Computed properties of Eu3Zn6AsP5 (P31m)

Eu3Zn6AsP5 was built from EuZn2P2 (P-3m1) by replacing 16.7% of the P by As in an ordered pattern.

How was it computed?
The geometry is from PBEsol (420 eV cutoff) under symmetry constraints. Values from the machine-learned potential MACE-MPA-0 follow a separate relaxation.

Computing times, on virtual CPUs of a shared Intel Xeon (Granite Rapids) server
Method | k-points | One run
PBEsol | 5×6×6 | 2.8 min on 8 CPUs
MACE-MPA-0 | n/a | under 1 s on 1 CPU
One run is the wall time to compute the 15-atom cell from scratch, at fixed geometry with those k-points, plus any analysis of its bands, orbitals and charges, which differs between methods.

The formation energy's elemental references include orthorhombic P. PBEsol: Without U the 4f levels lie too near the Fermi level. Bulk Eu3Zn6AsP5 was computed with parallel spins. At its relaxed geometry under PBEsol, one antiparallel start ends about 35 meV per magnetic atom higher, and no other order was tried.

Where are the atoms?
The crystal is trigonal (P31m). Its primitive cell in POSCAR format:
Eu3Zn6AsP5
1.0
0 0 6.7545
0 7.003 0
-6.0648 3.5015 0
As P Zn Eu
1 5 6 3
Direct
0.7358 0.3333 0.6667
0.7363 0.6667 0
0.7363 0 0.3333
0.2655 0.3333 0.0002
0.2655 0.6669 0.3331
0.2655 0.9998 0.6667
0.3568 0.3333 0.6667
0.3647 0.6667 0
0.3647 0 0.3333
0.6336 0.3333 0.0092
0.6336 0.6759 0.3241
0.6336 0.9908 0.6667
0.0027 0.9968 0.0032
0.0027 0.3333 0.3301
0.0027 0.6699 0.6667

What is known of its stability?
At 0 K, MACE-MPA-0 finds no imaginary vibration in a supercell of 30 atoms.

What does the calculation predict?
Property | PBEsol | MACE-MPA-0
Formation energy (eV/atom) | −0.751 | −0.737
Spin moment per atom (μB) | 1.40 | n/a
Volume per atom (Å³) | 19.13 | 20.20
Bulk modulus (GPa) | n/a | 65

It has no band gap in PBEsol.